Relaxed structures: Co3Ag

Films of Co3Ag with (11-20) faces were cut to different thicknesses. Each has the bulk's composition, and bare surfaces. The in-plane lattice was held at the bulk's, and all atoms relaxed.

The (11-20) surface of Co3Ag (P-6m2), 3.9 Å film, spin-polarized, relaxed in PBEsol:
12
Lattice="8.38 0 0 0 4.4683 0 0 0 15.5781" pbc="T T F"
Ag 4.19 3.693 6.288
Co 0 3.866 6.646
Co 1.93 0.673 6.698
Co 6.45 0.673 6.698
Ag 4.19 1.487 7.789
Co 0 1.592 7.789
Co 1.914 2.959 7.789
Co 6.466 2.959 7.789
Co 1.93 0.673 8.88
Co 6.45 0.673 8.88
Co 0 3.866 8.932
Ag 4.19 3.693 9.29

The (11-20) surface of Co3Ag (P-6m2), 3.9 Å film, spin-polarized, relaxed in r2SCAN:
12
Lattice="8.4638 0 0 0 4.5298 0 0 0 15.5781" pbc="T T F"
Ag 4.232 3.763 6.289
Co 1.96 0.697 6.694
Co 6.504 0.697 6.694
Co 0 3.875 6.656
Ag 4.232 1.526 7.789
Co 0 1.598 7.789
Co 1.93 2.995 7.789
Co 6.534 2.995 7.789
Co 1.96 0.697 8.884
Co 6.504 0.697 8.884
Co 0 3.875 8.922
Ag 4.232 3.763 9.29

The (11-20) surface of Co3Ag (P-6m2), 5.2 Å film, spin-polarized, relaxed in PBEsol:
16
Lattice="8.38 0 0 0 4.4683 0 0 0 16.8672" pbc="T T F"
Ag 4.19 3.721 6.227
Co 1.925 0.65 6.795
Co 6.455 0.65 6.795
Co 0 3.852 6.769
Ag 4.19 1.51 7.683
Co 0 1.587 7.762
Co 1.945 2.952 7.762
Co 6.435 2.952 7.762
Co 1.945 0.718 9.105
Co 6.435 0.718 9.105
Co 0 3.821 9.105
Ag 4.19 3.744 9.185
Co 0 1.618 10.098
Co 1.925 2.884 10.072
Co 6.455 2.884 10.072
Ag 4.19 1.487 10.64

The (11-20) surface of Co3Ag (P-6m2), 5.2 Å film, spin-polarized, relaxed in r2SCAN:
16
Lattice="8.4638 0 0 0 4.5298 0 0 0 16.8672" pbc="T T F"
Ag 4.232 3.764 6.209
Co 1.946 0.672 6.766
Co 6.517 0.672 6.766
Co 0 3.882 6.757
Ag 4.232 1.526 7.681
Co 0 1.582 7.73
Co 1.943 3.011 7.742
Co 6.521 3.011 7.742
Co 1.943 0.746 9.126
Co 6.521 0.746 9.126
Co 0 3.847 9.137
Ag 4.232 3.791 9.186
Co 0 1.617 10.111
Co 1.946 2.937 10.101
Co 6.517 2.937 10.101
Ag 4.232 1.499 10.658

The (11-20) surface of Co3Ag (P-6m2), 6.4 Å film, spin-polarized, relaxed in PBEsol:
20
Lattice="8.38 0 0 0 4.4683 0 0 0 18.1562" pbc="T T F"
Ag 4.19 3.741 6.164
Co 0 3.795 6.731
Co 1.904 0.654 6.794
Co 6.476 0.654 6.794
Ag 4.19 1.523 7.607
Co 0 1.55 7.82
Co 1.919 2.959 7.824
Co 6.461 2.959 7.824
Co 1.94 0.755 9.078
Co 6.44 0.755 9.078
Co 0 3.753 9.078
Ag 4.19 3.752 9.078
Co 0 1.55 10.337
Co 1.919 2.959 10.332
Co 6.461 2.959 10.332
Ag 4.19 1.523 10.549
Co 1.904 0.654 11.362
Co 6.476 0.654 11.362
Co 0 3.795 11.426
Ag 4.19 3.741 11.992

The (11-20) surface of Co3Ag (P-6m2), 6.4 Å film, spin-polarized, relaxed in r2SCAN:
20
Lattice="8.4638 0 0 0 4.5298 0 0 0 18.1562" pbc="T T F"
Ag 4.232 3.802 6.144
Co 0 3.783 6.72
Co 1.93 0.665 6.764
Co 6.534 0.665 6.764
Ag 4.232 1.561 7.59
Co 0 1.547 7.816
Co 1.919 2.991 7.841
Co 6.545 2.991 7.841
Co 1.968 0.805 9.078
Co 6.496 0.805 9.078
Ag 4.232 3.82 9.078
Co 0 3.857 9.078
Co 0 1.547 10.34
Co 1.919 2.991 10.315
Co 6.545 2.991 10.315
Ag 4.232 1.561 10.566
Co 1.93 0.665 11.392
Co 6.534 0.665 11.392
Co 0 3.783 11.437
Ag 4.232 3.802 12.012

The (11-20) surface of Co3Ag (P-6m2), 7.7 Å film, spin-polarized, relaxed in PBEsol:
24
Lattice="8.38 0 0 0 4.4683 0 0 0 19.4453" pbc="T T F"
Ag 4.19 3.763 6.122
Co 1.908 0.637 6.833
Co 6.472 0.637 6.833
Co 0 3.791 6.78
Ag 4.19 1.545 7.547
Co 0 1.54 7.849
Co 1.915 2.95 7.84
Co 6.465 2.95 7.84
Ag 4.19 3.771 9.003
Co 1.917 0.737 9.128
Co 6.463 0.737 9.128
Co 0 3.751 9.129
Co 0 1.517 10.316
Co 1.917 2.971 10.318
Co 6.463 2.971 10.318
Ag 4.19 1.537 10.443
Co 1.915 0.716 11.606
Co 6.465 0.716 11.606
Co 0 3.774 11.597
Ag 4.19 3.78 11.899
Co 1.908 2.871 12.612
Co 6.472 2.871 12.612
Co 0 1.557 12.665
Ag 4.19 1.529 13.323

The (11-20) surface of Co3Ag (P-6m2), 7.7 Å film, spin-polarized, relaxed in r2SCAN:
24
Lattice="8.4638 0 0 0 4.5298 0 0 0 19.4453" pbc="T T F"
Ag 4.232 3.814 6.095
Co 1.946 0.664 6.805
Co 6.518 0.664 6.805
Co 0 3.829 6.783
Ag 4.232 1.573 7.538
Co 0 1.551 7.814
Co 1.921 2.986 7.814
Co 6.543 2.986 7.814
Ag 4.232 3.828 8.997
Co 1.916 0.745 9.153
Co 6.548 0.745 9.153
Co 0 3.795 9.151
Co 0 1.531 10.294
Co 1.916 3.01 10.292
Co 6.548 3.01 10.292
Ag 4.232 1.563 10.449
Co 1.921 0.721 11.631
Co 6.543 0.721 11.631
Co 0 3.816 11.631
Ag 4.232 3.838 11.907
Co 1.946 2.928 12.64
Co 6.518 2.928 12.64
Co 0 1.564 12.662
Ag 4.232 1.549 13.351
